Computed properties of BaMnCu2 (P4/mmm)

This crystal was built from BaMnAu2 (P4/mmm; itself made from MnZn by substitution) by replacing Au by Cu.

VASP relaxed the cell in PBEsol, with PBE PAW potentials (Mn_pv, Cu, Ba_sv), a 500 eV cutoff, Gaussian smearing of 0.1 eV. A copy was also relaxed with the machine-learned potential SevenNet-l3i5.

Computing times, on virtual CPUs of a shared server
Method | k-points | One run
PBEsol (VASP) | 12×12×6 | 5.9 min on 1 CPU
SevenNet-l3i5 | n/a | under 1 s on 1 CPU
One run is the wall time to compute the 4-atom cell from scratch, at fixed geometry with those k-points, plus any analysis of its bands, orbitals and charges, which differs between methods.

A machine-learned potential finds that this structure, once disturbed, distorts and gains at least 7 meV per atom. The density of states is a broadened average over interpolated bands, and can be 20% or more from the value at the Fermi level itself. The formation energy's elemental references include antiferromagnetic fcc Mn. The Fermi velocity is from interpolated bands, which at times puts it 10 to 20% too low. Bulk BaMnCu2 was computed with parallel spins. At its relaxed geometry under PBEsol, the lower of two antiparallel starts ends within 15 meV per magnetic atom, so the true order is left open.

Property | PBEsol | SevenNet-l3i5
Formation energy (eV/atom) | 0.360 | 0.290
Spin moment per atom (μB) | 0.99 | n/a
Volume per atom (Å³) | 19.09 | 19.77
Bulk modulus (GPa) | n/a | 44
Density of states at E_F (states/eV per atom) | 0.67 | n/a
Mean Fermi velocity (10⁵ m/s) | 4.5 | n/a

It has no band gap in PBEsol.

At 0 K, SevenNet-l3i5 finds it unstable, with imaginary vibration in a supercell of 64 atoms (down to 51i cm⁻¹). In PBEsol it is unstable against its elements.

data_BaMnCu2
_symmetry_space_group_name_H-M 'P4/mmm'
_symmetry_Int_Tables_number 123
_cell_length_a 3.272
_cell_length_b 3.272
_cell_length_c 7.133
_cell_angle_alpha 90
_cell_angle_beta 90
_cell_angle_gamma 90
loop_
_atom_site_label
_atom_site_fract_x
_atom_site_fract_y
_atom_site_fract_z
Mn1 0 0 0
Ba1 0 0 0.5
Cu1 0.5 0.5 0.1683